Relaxed structures: IrCuAl2

One point defect at a time was put into IrCuAl2: Al vacancy (14-fold site); Ir vacancy; Al-on-Ir antisite. The perfect cell has 32 atoms. Its lattice was held, and the atoms relaxed.

A neutral Al vacancy (14-fold site) in IrCuAl2 (Cmme), 32-atom cell, relaxed in r2SCAN:
{"group": "Fmm2", "cell": {"a": 10.14, "b": 16.11, "c": 10.412}, "sites": [["Al", "4a", 0, 0, 0.2137], ["Al", "8b", 0.25, 0.25, 0.2094], ["Al", "8c", 0, 0.2479, 0.54], ["Al", "8d", 0.248, 0, 0.537], ["Al", "16e", 0.1244, 0.1215, 0.8721], ["Al", "16e", 0.1251, 0.1253, 0.3768], ["Cu", "16e", 0.1232, 0.1201, 0.6278], ["Cu", "16e", 0.1258, 0.1256, 0.1243], ["Ir", "4a", 0, 0, 0.4635], ["Ir", "4a", 0, 0, 0.9714], ["Ir", "8b", 0.25, 0.25, 0.4641], ["Ir", "8c", 0, 0.2488, 0.7854], ["Ir", "8d", 0.2441, 0, 0.282]]}

A neutral Al vacancy (14-fold site) in IrCuAl2 (Cmme), 32-atom cell, relaxed in PBEsol:
{"group": "Fmm2", "cell": {"a": 10.128, "b": 16.083, "c": 10.4}, "sites": [["Al", "4a", 0, 0, 0.2138], ["Al", "8b", 0.25, 0.25, 0.2091], ["Al", "8c", 0, 0.2481, 0.5401], ["Al", "8d", 0.2478, 0, 0.5375], ["Al", "16e", 0.1242, 0.1214, 0.8716], ["Al", "16e", 0.1251, 0.1252, 0.3769], ["Cu", "16e", 0.1229, 0.12, 0.6278], ["Cu", "16e", 0.1259, 0.1255, 0.1242], ["Ir", "4a", 0, 0, 0.4645], ["Ir", "4a", 0, 0, 0.9718], ["Ir", "8b", 0.25, 0.25, 0.4641], ["Ir", "8c", 0, 0.2489, 0.7853], ["Ir", "8d", 0.2439, 0, 0.2821]]}

A neutral Al vacancy (14-fold site) in IrCuAl2 (Cmme), 32-atom cell, relaxed in r2SCAN+rVV10:
{"group": "Fmm2", "cell": {"a": 10.119, "b": 16.076, "c": 10.391}, "sites": [["Al", "4a", 0, 0, 0.2137], ["Al", "8b", 0.25, 0.25, 0.2094], ["Al", "8c", 0, 0.2479, 0.54], ["Al", "8d", 0.2483, 0, 0.5369], ["Al", "16e", 0.1243, 0.1216, 0.8721], ["Al", "16e", 0.1252, 0.1252, 0.3768], ["Cu", "16e", 0.1232, 0.1201, 0.6278], ["Cu", "16e", 0.1258, 0.1255, 0.1244], ["Ir", "4a", 0, 0, 0.4643], ["Ir", "4a", 0, 0, 0.9712], ["Ir", "8b", 0.25, 0.25, 0.4643], ["Ir", "8c", 0, 0.2489, 0.7853], ["Ir", "8d", 0.2447, 0, 0.2818]]}

A neutral Ir vacancy in IrCuAl2 (Cmme), 32-atom cell, relaxed in r2SCAN:
{"group": "Fmm2", "cell": {"a": 10.14, "b": 16.11, "c": 10.412}, "sites": [["Al", "4a", 0, 0, 0.2048], ["Al", "4a", 0, 0, 0.7136], ["Al", "8b", 0.25, 0.25, 0.2134], ["Al", "8c", 0, 0.2482, 0.0372], ["Al", "8d", 0.2439, 0, 0.5361], ["Al", "16e", 0.1246, 0.1229, 0.8783], ["Al", "16e", 0.1251, 0.1252, 0.3746], ["Cu", "16e", 0.1244, 0.1258, 0.6258], ["Cu", "16e", 0.1246, 0.1249, 0.1238], ["Ir", "4a", 0, 0, 0.4651], ["Ir", "8b", 0.25, 0.25, 0.4662], ["Ir", "8c", 0, 0.2486, 0.2832], ["Ir", "8d", 0.2492, 0, 0.2841]]}

A neutral Ir vacancy in IrCuAl2 (Cmme), 32-atom cell, relaxed in PBEsol:
{"group": "Fmm2", "cell": {"a": 10.128, "b": 16.083, "c": 10.4}, "sites": [["Al", "4a", 0, 0, 0.2027], ["Al", "4a", 0, 0, 0.7133], ["Al", "8b", 0.25, 0.25, 0.2136], ["Al", "8c", 0, 0.2486, 0.0374], ["Al", "8d", 0.2445, 0, 0.5361], ["Al", "16e", 0.1244, 0.1226, 0.8787], ["Al", "16e", 0.125, 0.1252, 0.3745], ["Cu", "16e", 0.1245, 0.1257, 0.6259], ["Cu", "16e", 0.1248, 0.1253, 0.1241], ["Ir", "4a", 0, 0, 0.4651], ["Ir", "8b", 0.25, 0.25, 0.4665], ["Ir", "8c", 0, 0.249, 0.2833], ["Ir", "8d", 0.2488, 0, 0.2836]]}

A neutral Ir vacancy in IrCuAl2 (Cmme), 32-atom cell, relaxed in r2SCAN+rVV10:
{"group": "Fmm2", "cell": {"a": 10.119, "b": 16.076, "c": 10.391}, "sites": [["Al", "4a", 0, 0, 0.2041], ["Al", "4a", 0, 0, 0.7137], ["Al", "8b", 0.25, 0.25, 0.2136], ["Al", "8c", 0, 0.2484, 0.0371], ["Al", "8d", 0.2443, 0, 0.536], ["Al", "16e", 0.1245, 0.1228, 0.8785], ["Al", "16e", 0.1251, 0.1252, 0.3746], ["Cu", "16e", 0.1244, 0.1258, 0.6258], ["Cu", "16e", 0.1246, 0.1251, 0.1239], ["Ir", "4a", 0, 0, 0.4652], ["Ir", "8b", 0.25, 0.25, 0.4664], ["Ir", "8c", 0, 0.2487, 0.2832], ["Ir", "8d", 0.2489, 0, 0.2838]]}

A neutral Al-on-Ir antisite in IrCuAl2 (Cmme), 32-atom cell, relaxed in r2SCAN:
{"group": "Fmm2", "cell": {"a": 10.14, "b": 16.11, "c": 10.412}, "sites": [["Al", "4a", 0, 0, 0.2244], ["Al", "4a", 0, 0, 0.7156], ["Al", "4a", 0, 0, 0.9779], ["Al", "8b", 0.25, 0.25, 0.2112], ["Al", "8c", 0, 0.248, 0.0365], ["Al", "8d", 0.2388, 0, 0.5391], ["Al", "16e", 0.1239, 0.1261, 0.87], ["Al", "16e", 0.126, 0.1253, 0.3756], ["Cu", "16e", 0.1239, 0.1264, 0.6251], ["Cu", "16e", 0.1253, 0.1218, 0.1236], ["Ir", "4a", 0, 0, 0.468], ["Ir", "8b", 0.25, 0.25, 0.466], ["Ir", "8c", 0, 0.2463, 0.2807], ["Ir", "8d", 0.2489, 0, 0.285]]}

A neutral Al-on-Ir antisite in IrCuAl2 (Cmme), 32-atom cell, relaxed in PBEsol:
{"group": "Fmm2", "cell": {"a": 10.128, "b": 16.083, "c": 10.4}, "sites": [["Al", "4a", 0, 0, 0.2244], ["Al", "4a", 0, 0, 0.7147], ["Al", "4a", 0, 0, 0.9783], ["Al", "8b", 0.25, 0.25, 0.2112], ["Al", "8c", 0, 0.2481, 0.0367], ["Al", "8d", 0.2389, 0, 0.539], ["Al", "16e", 0.124, 0.1261, 0.8699], ["Al", "16e", 0.1259, 0.1253, 0.3757], ["Cu", "16e", 0.124, 0.1264, 0.6249], ["Cu", "16e", 0.1254, 0.122, 0.1241], ["Ir", "4a", 0, 0, 0.468], ["Ir", "8b", 0.25, 0.25, 0.4663], ["Ir", "8c", 0, 0.2465, 0.2807], ["Ir", "8d", 0.2491, 0, 0.2844]]}

A neutral Al-on-Ir antisite in IrCuAl2 (Cmme), 32-atom cell, relaxed in r2SCAN+rVV10:
{"group": "Fmm2", "cell": {"a": 10.119, "b": 16.076, "c": 10.391}, "sites": [["Al", "4a", 0, 0, 0.2242], ["Al", "4a", 0, 0, 0.7157], ["Al", "4a", 0, 0, 0.978], ["Al", "8b", 0.25, 0.25, 0.2113], ["Al", "8c", 0, 0.248, 0.0364], ["Al", "8d", 0.2391, 0, 0.5389], ["Al", "16e", 0.1239, 0.1261, 0.87], ["Al", "16e", 0.126, 0.1253, 0.3757], ["Cu", "16e", 0.1239, 0.1263, 0.6251], ["Cu", "16e", 0.1253, 0.1219, 0.1237], ["Ir", "4a", 0, 0, 0.4681], ["Ir", "8b", 0.25, 0.25, 0.4662], ["Ir", "8c", 0, 0.2463, 0.2806], ["Ir", "8d", 0.2487, 0, 0.2847]]}
